Relaxed structures: W2Se3Te

Biaxial strain was applied to W2Se3Te in the (010) plane. Positive strain is tensile. Indices refer to the conventional cell of the ordered crystal (Imm2). On the hexagonal axes of the simpler crystal in which Se and Te aren't told apart, (010) is of the type {0001}. The atoms and the rest of the lattice relaxed, so that the only stress is the imposed one.

W2Se3Te (Imm2), -0.5% biaxial strain in the (010) plane, relaxed in PBE+D3(BJ) (VASP):
{"group": "Imm2", "cell": {"a": 3.319, "b": 26.278, "c": 5.739}, "sites": [["Se", "4d", 0, 0.1863, 0.6687], ["Se", "4d", 0, 0.3137, 0.6656], ["Se", "4d", 0, 0.4353, 0.3315], ["Te", "4d", 0, 0.0714, 0.3342], ["W", "2a", 0, 0, 0.6749], ["W", "2b", 0, 0.5, 0.6577], ["W", "4d", 0, 0.2497, 0.3337]]}

W2Se3Te (Imm2), -1% biaxial strain in the (010) plane, relaxed in PBE+D3(BJ) (VASP):
{"group": "Imm2", "cell": {"a": 3.302, "b": 26.337, "c": 5.71}, "sites": [["Se", "4d", 0, 0.1862, 0.3312], ["Se", "4d", 0, 0.3138, 0.3344], ["Se", "4d", 0, 0.4353, 0.6685], ["Te", "4d", 0, 0.0716, 0.6659], ["W", "2a", 0, 0, 0.3257], ["W", "2b", 0, 0.5, 0.3417], ["W", "4d", 0, 0.2497, 0.6663]]}

W2Se3Te (Imm2), -1.5% biaxial strain in the (010) plane, relaxed in PBE+D3(BJ) (VASP):
{"group": "Imm2", "cell": {"a": 3.285, "b": 26.393, "c": 5.681}, "sites": [["Se", "4d", 0, 0.1861, 0.6689], ["Se", "4d", 0, 0.3139, 0.6656], ["Se", "4d", 0, 0.4353, 0.3316], ["Te", "4d", 0, 0.0718, 0.334], ["W", "2a", 0, 0, 0.6736], ["W", "2b", 0, 0.5, 0.6588], ["W", "4d", 0, 0.2497, 0.3338]]}

W2Se3Te (Imm2), -1.5% biaxial strain in the (010) plane, other dimensions held, relaxed in PBE+D3(BJ) (VASP):
{"group": "Imm2", "cell": {"a": 3.285, "b": 26.22, "c": 5.681}, "sites": [["Se", "4d", 0, 0.0652, 0.3316], ["Se", "4d", 0, 0.1858, 0.6654], ["Se", "4d", 0, 0.3143, 0.6689], ["Te", "4d", 0, 0.4279, 0.3341], ["W", "2a", 0, 0, 0.6586], ["W", "2b", 0, 0.5, 0.6739], ["W", "4d", 0, 0.2503, 0.3337]]}
